Monoclinic Fe8Ni2InGa3 from first principles

Fe8Ni2InGa3 was modelled from Fe4NiGa2 (R-3m) by replacing 25% of the Ga by In in an ordered pattern.

PBEsol: plane-wave DFT (VASP), gave the structure
PET-OMat-S: machine-learned potential, relaxed for itself
SOGGA11: plane-wave DFT (VASP), at the PBEsol geometry

Computing times, on virtual CPUs of a shared Intel Xeon server
Method | k-points | One run
PBEsol (VASP) | 7×5×5 | not given
SOGGA11 (VASP) | 7×5×5 | not given
PET-OMat-S | n/a | under 1 s on 1 CPU
PBEsol+DMFT (w2dynamics) | 8×6×6 | 32 min on 16 CPUs
One run is the wall time to compute the 14-atom cell from scratch, at fixed geometry with those k-points, plus any analysis of its bands, orbitals and charges, which differs between methods. DMFT's k-points and times are for primitive cells, which can have fewer atoms, and one run covers its bands and all the iterations of its loop.

SOGGA11 is a GGA of the Minnesota family, which keeps the gradient expansion to second order and was otherwise fitted to molecules. The spins were started parallel, and another order may lie lower.

data_Fe8Ni2InGa3
_symmetry_space_group_name_H-M 'Pm'
_symmetry_Int_Tables_number 6
_cell_length_a 6.364
_cell_length_b 4.021
_cell_length_c 7.012
_cell_angle_alpha 90
_cell_angle_beta 111.19
_cell_angle_gamma 90
loop_
_atom_site_label
_atom_site_fract_x
_atom_site_fract_y
_atom_site_fract_z
Fe1 0.416 0 0.1386
Fe2 0.4272 0.5 0.6423
Fe3 0.5743 0.5 0.3603
Fe4 0.5711 0 0.8548
Fe5 0.2926 0.5 0.9301
Fe6 0.3079 0 0.4369
Fe7 0.6991 0 0.5745
Fe8 0.6821 0.5 0.0518
Ni1 0.0008 0 0.9878
Ni2 0.0138 0.5 0.5187
In1 0.8528 0 0.2835
Ga1 0.8455 0.5 0.7826
Ga2 0.1578 0.5 0.2178
Ga3 0.159 0 0.7201

Formation energy (eV/atom): PBEsol gives −0.123, PET-OMat-S gives −0.090
Spin moment per atom (μB): PBEsol gives 1.22, SOGGA11 gives 1.17
Volume per atom (Å³): PBEsol gives 11.95, PET-OMat-S gives 12.57
Bulk modulus (GPa): PET-OMat-S gives 137

It has no band gap in PBEsol, and the states at the Fermi level are mainly Fe d. Dynamical mean-field theory (PBEsol+DMFT in w2dynamics; U = 6.6 eV and J = 0.82 eV on Fe d; U = 8.5 eV and J = 0.93 eV on Ni d) describes the paramagnet at 600 K. Such results depend on U and J. The paramagnet is a bad metal, in which d electrons of Fe scatter too strongly to form quasiparticles, so it has no mass enhancement. It has unscreened d moments of up to 2.1 μB.

At 0 K, PET-OMat-S finds no imaginary vibration in a supercell of 56 atoms. Its PBEsol energy of mixing from Fe4NiGa2 and Fe4NiIn2 in the R-3m structure is +15 meV/atom.